Relaxed structures: Sr2FeTaO6

One point defect at a time was put into Sr2FeTaO6: O vacancy; H interstitial. The perfect cell has 30 atoms. Its lattice was held, and the atoms relaxed.

Sr2FeTaO6 (Fm-3m), spin-polarized, not the ground state, relaxed in r2SCAN+rVV10:
{"group": "Fm-3m", "cell": {"a": 7.932}, "sites": [["Fe", "4a", 0, 0, 0], ["O", "24e", 0, 0, 0.2515], ["Sr", "8c", 0.25, 0.25, 0.25], ["Ta", "4b", 0, 0, 0.5]]}

A neutral O vacancy in Sr2FeTaO6 (Fm-3m), 30-atom cell, spin-polarized, not the ground state, relaxed in r2SCAN:
29
Lattice="0 3.9773 -3.9773 0 3.9773 3.9773 11.9319 -3.9773 0" pbc="T T T"
O 3.793 3.977 -2.057
O 7.905 0 -2.005
Sr 2.022 1.989 -1.989
Sr 6.071 1.989 -1.989
Sr 10.005 1.989 -1.989
O 0.081 3.977 -1.991
O 7.905 -2.005 0
Fe 0.058 0 0
Ta 4.086 0 0
O 5.936 0 0
Fe 8.031 0 0
O 10.013 0 0
O 3.793 1.92 0
O 0.081 1.986 0
O 7.905 2.005 0
Ta 0.067 3.977 0
O 1.981 3.977 0
Fe 3.944 3.977 0
O 5.911 3.977 0
Ta 7.958 3.977 0
O 9.89 3.977 0
O 0.081 5.968 0
O 3.793 6.035 0
O 7.905 0 2.005
Sr 2.022 1.989 1.989
Sr 6.071 1.989 1.989
Sr 10.005 1.989 1.989
O 0.081 3.977 1.991
O 3.793 3.977 2.057

A neutral O vacancy in Sr2FeTaO6 (Fm-3m), 30-atom cell, spin-polarized, not the ground state, relaxed in PBEsol:
29
Lattice="0 3.9605 -3.9605 0 3.9605 3.9605 11.8814 -3.9605 0" pbc="T T T"
O 7.876 0 -1.993
Sr 2.007 1.98 -1.98
Sr 6.068 1.98 -1.98
Sr 9.967 1.98 -1.98
O 0.077 3.96 -1.987
O 3.771 3.96 -2.041
O 7.876 -1.993 0
Fe -0.001 0 0
Ta 4.069 0 0
O 5.921 0 0
Fe 8.008 0 0
O 9.963 0 0
O 3.771 1.92 0
O 0.077 1.973 0
O 7.876 1.993 0
Ta 0.064 3.96 0
O 1.979 3.96 0
Fe 3.929 3.96 0
O 5.889 3.96 0
Ta 7.921 3.96 0
O 9.868 3.96 0
O 0.077 5.948 0
O 3.771 6.001 0
O 7.876 0 1.993
Sr 2.007 1.98 1.98
Sr 6.068 1.98 1.98
Sr 9.967 1.98 1.98
O 0.077 3.96 1.987
O 3.771 3.96 2.041

A neutral O vacancy in Sr2FeTaO6 (Fm-3m), 30-atom cell, spin-polarized, not the ground state, relaxed in r2SCAN+rVV10:
29
Lattice="0 3.9658 -3.9658 0 3.9658 3.9658 11.8973 -3.9658 0" pbc="T T T"
O 7.886 0 -1.997
Sr 2.011 1.983 -1.983
Sr 6.04 1.983 -1.983
Sr 9.969 1.983 -1.983
O 0.081 3.966 -1.987
O 3.789 3.966 -2.046
O 7.886 -1.997 0
Fe 0.059 0 0
Ta 4.069 0 0
O 5.921 0 0
Fe 8.005 0 0
O 9.981 0 0
O 3.789 1.92 0
O 0.081 1.979 0
O 7.886 1.997 0
Ta 0.064 3.966 0
O 1.977 3.966 0
Fe 3.934 3.966 0
O 5.897 3.966 0
Ta 7.936 3.966 0
O 9.87 3.966 0
O 0.081 5.953 0
O 3.789 6.012 0
O 7.886 0 1.997
Sr 2.011 1.983 1.983
Sr 6.04 1.983 1.983
Sr 9.969 1.983 1.983
O 0.081 3.966 1.987
O 3.789 3.966 2.046

A neutral H interstitial in Sr2FeTaO6 (Fm-3m), 30-atom cell, spin-polarized, not the ground state, relaxed in r2SCAN:
{"group": "Immm", "cell": {"a": 5.625, "b": 5.625, "c": 23.864}, "sites": [["Fe", "2c", 0, 0, 0.5], ["Fe", "4i", 0, 0, 0.1669], ["H", "2b", 0, 0.5, 0.5], ["O", "4i", 0, 0, 0.0831], ["O", "4i", 0, 0, 0.2504], ["O", "4i", 0, 0, 0.4153], ["O", "8n", 0.2428, 0.2542, 0], ["O", "16o", 0.2478, 0.2486, 0.3326], ["Sr", "4j", 0, 0.5, 0.082], ["Sr", "4j", 0, 0.5, 0.2487], ["Sr", "4j", 0, 0.5, 0.4085], ["Ta", "2a", 0, 0, 0], ["Ta", "4i", 0, 0, 0.3329]]}

A neutral H interstitial in Sr2FeTaO6 (Fm-3m), 30-atom cell, spin-polarized, not the ground state, relaxed in PBEsol:
{"group": "Immm", "cell": {"a": 5.601, "b": 5.601, "c": 23.763}, "sites": [["Fe", "2c", 0, 0, 0.5], ["Fe", "4i", 0, 0, 0.1671], ["H", "2b", 0, 0.5, 0.5], ["O", "4i", 0, 0, 0.083], ["O", "4i", 0, 0, 0.2502], ["O", "4i", 0, 0, 0.4154], ["O", "8n", 0.2497, 0.2512, 0.5], ["O", "16o", 0.2485, 0.2488, 0.3328], ["Sr", "4j", 0, 0.5, 0.0839], ["Sr", "4j", 0, 0.5, 0.2486], ["Sr", "4j", 0, 0.5, 0.4072], ["Ta", "2a", 0, 0, 0], ["Ta", "4i", 0, 0, 0.3328]]}

A neutral H interstitial in Sr2FeTaO6 (Fm-3m), 30-atom cell, spin-polarized, not the ground state, relaxed in r2SCAN+rVV10:
{"group": "Immm", "cell": {"a": 5.608, "b": 5.608, "c": 23.795}, "sites": [["Fe", "2c", 0, 0, 0.5], ["Fe", "4i", 0, 0, 0.1669], ["H", "2b", 0, 0.5, 0.5], ["O", "4i", 0, 0, 0.0832], ["O", "4i", 0, 0, 0.2503], ["O", "4i", 0, 0, 0.4154], ["O", "8n", 0.2428, 0.2545, 0], ["O", "16o", 0.2481, 0.2489, 0.3326], ["Sr", "4j", 0, 0.5, 0.082], ["Sr", "4j", 0, 0.5, 0.2488], ["Sr", "4j", 0, 0.5, 0.4087], ["Ta", "2a", 0, 0, 0], ["Ta", "4i", 0, 0, 0.3329]]}
